Relaxed structures: Pb4SSe2Te

A uniaxial stress strained Pb4SSe2Te along [010]. Positive strain is tensile. Indices refer to the conventional cell of the ordered crystal (C2/m). On the hexagonal axes of the simpler crystal in which S and Te aren't told apart, [010] is of the type <11-20>. The atoms and the rest of the lattice relaxed, so that the only stress is the imposed one.

Pb4SSe2Te (C2/m), relaxed in PBE (CP2K):
{"group": "C2/m", "cell": {"a": 14.696, "b": 4.426, "c": 7.662, "beta": 99.93}, "sites": [["Pb", "4i", 0.1217, 0.5, 0.3907], ["Pb", "4i", 0.1315, 0, 0.8606], ["S", "2c", 0, 0, 0.5], ["Se", "4i", 0.2409, 0, 0.2484], ["Te", "2b", 0, 0.5, 0]]}

Pb4SSe2Te (C2/m), -1% uniaxial strain along [010], relaxed in PBEsol (VASP):
{"group": "C2/m", "cell": {"a": 14.481, "b": 4.296, "c": 7.514, "beta": 100.15}, "sites": [["Pb", "4i", 0.1216, 0.5, 0.3917], ["Pb", "4i", 0.1316, 0, 0.8597], ["S", "2c", 0, 0, 0.5], ["Se", "4i", 0.2398, 0, 0.2477], ["Te", "2b", 0, 0.5, 0]]}

Pb4SSe2Te (C2/m), -1% uniaxial strain along [010], relaxed in PBE (CP2K):
{"group": "C2/m", "cell": {"a": 14.767, "b": 4.382, "c": 7.678, "beta": 100.18}, "sites": [["Pb", "4i", 0.1216, 0.5, 0.3905], ["Pb", "4i", 0.1316, 0, 0.8608], ["S", "2c", 0, 0, 0.5], ["Se", "4i", 0.2409, 0, 0.2484], ["Te", "2b", 0, 0.5, 0]]}

Pb4SSe2Te (C2/m), +1% uniaxial strain along [010], relaxed in PBEsol (VASP):
{"group": "C2/m", "cell": {"a": 14.334, "b": 4.383, "c": 7.48, "beta": 99.59}, "sites": [["Pb", "4i", 0.1218, 0.5, 0.3921], ["Pb", "4i", 0.1315, 0, 0.8593], ["S", "2c", 0, 0, 0.5], ["Se", "4i", 0.2397, 0, 0.2479], ["Te", "2b", 0, 0.5, 0]]}

Pb4SSe2Te (C2/m), +1% uniaxial strain along [010], relaxed in PBE (CP2K):
{"group": "C2/m", "cell": {"a": 14.625, "b": 4.47, "c": 7.646, "beta": 99.7}, "sites": [["Pb", "4i", 0.1219, 0.5, 0.3908], ["Pb", "4i", 0.1313, 0, 0.8604], ["S", "2c", 0, 0, 0.5], ["Se", "4i", 0.2408, 0, 0.2485], ["Te", "2b", 0, 0.5, 0]]}

Pb4SSe2Te (C2/m), +2% uniaxial strain along [010], relaxed in PBEsol (VASP):
{"group": "C2/m", "cell": {"a": 14.263, "b": 4.426, "c": 7.463, "beta": 99.32}, "sites": [["Pb", "4i", 0.1219, 0.5, 0.3922], ["Pb", "4i", 0.1314, 0, 0.8591], ["S", "2c", 0, 0, 0.5], ["Se", "4i", 0.2397, 0, 0.248], ["Te", "2b", 0, 0.5, 0]]}

Pb4SSe2Te (C2/m), +2% uniaxial strain along [010], relaxed in PBE (CP2K):
{"group": "C2/m", "cell": {"a": 14.555, "b": 4.514, "c": 7.631, "beta": 99.48}, "sites": [["Pb", "4i", 0.122, 0.5, 0.3911], ["Pb", "4i", 0.1312, 0, 0.8602], ["S", "2c", 0, 0, 0.5], ["Se", "4i", 0.2408, 0, 0.2486], ["Te", "2b", 0, 0.5, 0]]}

Pb4SSe2Te (C2/m), +2% uniaxial strain along [010], other dimensions held, relaxed in PBEsol (VASP):
{"group": "C2/m", "cell": {"a": 14.407, "b": 4.426, "c": 7.497, "beta": 99.87}, "sites": [["Pb", "4i", 0.1219, 0.5, 0.392], ["Pb", "4i", 0.1313, 0, 0.8596], ["S", "2c", 0, 0, 0.5], ["Se", "4i", 0.2401, 0, 0.2482], ["Te", "2b", 0, 0.5, 0]]}

Pb4SSe2Te (C2/m), +2% uniaxial strain along [010], other dimensions held, relaxed in PBE (CP2K):
{"group": "C2/m", "cell": {"a": 14.695, "b": 4.514, "c": 7.662, "beta": 99.94}, "sites": [["Pb", "4i", 0.1221, 0.5, 0.3909], ["Pb", "4i", 0.1311, 0, 0.8606], ["S", "2c", 0, 0, 0.5], ["Se", "4i", 0.2412, 0, 0.2487], ["Te", "2b", 0, 0.5, 0]]}
